Relaxed structures: KNaMg2As2

Biaxial strain was applied to KNaMg2As2 in the (100) plane. Positive strain is tensile. The atoms and the rest of the lattice relaxed, so that the only stress is the imposed one.

KNaMg2As2 (P4mm), -1.5% biaxial strain in the (100) plane, relaxed in PBEsol (Quantum ESPRESSO):
{"group": "Pmm2", "cell": {"a": 4.387, "b": 4.481, "c": 7.353}, "sites": [["As", "1a", 0, 0, 0.7928], ["As", "1d", 0.5, 0.5, 0.2053], ["K", "1a", 0, 0, 0.3633], ["Mg", "1b", 0, 0.5, 0.9972], ["Mg", "1c", 0.5, 0, 0.9991], ["Na", "1d", 0.5, 0.5, 0.6424]]}

KNaMg2As2 (P4mm), +1.5% biaxial strain in the (100) plane, relaxed in PBEsol (Quantum ESPRESSO):
{"group": "Pmm2", "cell": {"a": 4.432, "b": 4.52, "c": 7.577}, "sites": [["As", "1a", 0, 0, 0.2053], ["As", "1d", 0.5, 0.5, 0.802], ["K", "1a", 0, 0, 0.6373], ["Mg", "1b", 0, 0.5, 0.0036], ["Mg", "1c", 0.5, 0, 0.0024], ["Na", "1d", 0.5, 0.5, 0.3493]]}

KNaMg2As2 (P4mm), +3% biaxial strain in the (100) plane, relaxed in PBEsol (Quantum ESPRESSO):
{"group": "Pmm2", "cell": {"a": 4.412, "b": 4.587, "c": 7.689}, "sites": [["As", "1a", 0, 0, 0.2046], ["As", "1d", 0.5, 0.5, 0.8065], ["K", "1a", 0, 0, 0.6379], ["Mg", "1b", 0, 0.5, 0.0049], ["Mg", "1c", 0.5, 0, 0.0029], ["Na", "1d", 0.5, 0.5, 0.3433]]}

KNaMg2As2 (P4mm), +3% biaxial strain in the (100) plane, other dimensions held, relaxed in PBEsol (Quantum ESPRESSO):
{"group": "Pmm2", "cell": {"a": 4.454, "b": 4.587, "c": 7.689}, "sites": [["As", "1a", 0, 0, 0.2036], ["As", "1d", 0.5, 0.5, 0.8075], ["K", "1a", 0, 0, 0.6383], ["Mg", "1b", 0, 0.5, 0.0046], ["Mg", "1c", 0.5, 0, 0.0033], ["Na", "1d", 0.5, 0.5, 0.3427]]}
